Crystal record: CsRb3F4 (Pm-3m)

CsRb3F4 was derived from RbH (Fm-3m) by replacing 25% of the Rb by Cs in an ordered pattern, then replacing H by F.

Method
The geometry is from PBEsol (VASP, 520 eV cutoff) under symmetry constraints. Single-point runs followed with the hybrid PBE0 (PySCF). Values from the machine-learned potential PET-MAD-S 1.6 and MS2 (GPAW) follow a separate relaxation.

Properties
Band gap (eV): PBEsol gives 5.16, PBE0 gives 7.90, MS2 gives 5.69
Formation energy (eV/atom): PBEsol gives −2.665, PET-MAD-S 1.6 gives −2.879, MS2 gives −2.585
Volume per atom (Å³): PBEsol gives 23.31, PET-MAD-S 1.6 gives 23.66, MS2 gives 24.10
Mean static permittivity: PBEsol gives 8.1
Bulk modulus (GPa): PBEsol gives 28, PET-MAD-S 1.6 gives 28
Harmonic-mean electron mass (m_e): PBEsol gives 0.452, MS2 gives 0.475
Mean electronic permittivity: PBEsol gives 2.22
Shear modulus (GPa): PBEsol gives 13, PET-MAD-S 1.6 gives 13

In PBEsol the gap is direct in this ordered cell; the valence edge is mainly F p; the conduction edge is mainly Rb s and F s.

Stability
At 0 K, PBEsol finds no imaginary vibration at the zone centre.

Structure
The crystal is cubic (Pm-3m). Its primitive cell in extended XYZ format, in Å:
8
Lattice="0 5.7135 0 4.04 0 4.04 4.04 0 -4.04" pbc="T T T"
F 0 0 0
F 4.04 0 0
F 2.02 2.857 -2.02
F 2.02 2.857 2.02
Cs 4.04 2.857 0
Rb 0 2.857 0
Rb 2.02 0 2.02
Rb 2.02 0 -2.02

Cs has 6 F at 2.86 Å; Rb has 6 F at 2.86 Å.

Computing times, on virtual CPUs of a shared server
Method | k-points | One run
PBEsol (VASP) | 4×4×4 | not given
MS2 (GPAW) | 4×4×4 | 2.8 min on 2 CPUs
PBE0 (PySCF) | 2×2×2 | not given
PET-MAD-S 1.6 | n/a | under 1 s on 1 CPU
One run is the wall time to compute the 8-atom cell from scratch, at fixed geometry with those k-points, plus any analysis of its bands, orbitals and charges, which differs between methods.